Computed properties of TiMo3Ru4 (Cmmm)

TiMo3Ru4 was derived from TiNb3Ru4 (Cmmm; itself made from NbRu by substitution) by replacing Nb by Mo.

Method
We optimised the atoms and lattice with plane-wave PBE in GPAW, keeping the symmetry. For comparison we relaxed it with the machine-learned potential PET-OMat-S.

Computing times, on virtual CPUs of a shared server
Method | k-points | One run
PBE (GPAW) | 6×6×11 | 2.1 min on 8 CPUs
r2SCAN+rVV10 (VASP) | 6×6×11 | not given
PET-OMat-S | n/a | under 1 s on 1 CPU
One run is the wall time to compute the 8-atom cell from scratch, at fixed geometry with those k-points, plus any analysis of its bands, orbitals and charges, which differs between methods.

The density of states is a broadened average over interpolated bands, and can be 20% or more from the value at the Fermi level itself.

Structure
The crystal is orthorhombic (Cmmm). Its primitive cell in POSCAR format:
TiMo3Ru4
1.0
3.4292 -5.885 0
3.4292 5.885 0
0 0 2.9204
Ti Mo Ru
1 3 4
Direct
0.5 0.5 0
0.7767 0.2233 0
0 0 0
0.2233 0.7767 0
0.5953 0.8493 0.5
0.8493 0.5953 0.5
0.1507 0.4047 0.5
0.4047 0.1507 0.5

Properties
Property | PBE | PET-OMat-S
Formation energy (eV/atom) | −0.150 | −0.136
Volume per atom (Å³) | 14.73 | 14.77
Bulk modulus (GPa) | n/a | 252
Density of states at E_F (states/eV per atom) | 0.63 | n/a

It has no band gap in PBE, and the states at the Fermi level are mainly Ru d and Mo d.

Stability
At 0 K, PET-OMat-S finds no imaginary vibration in a supercell of 16 atoms.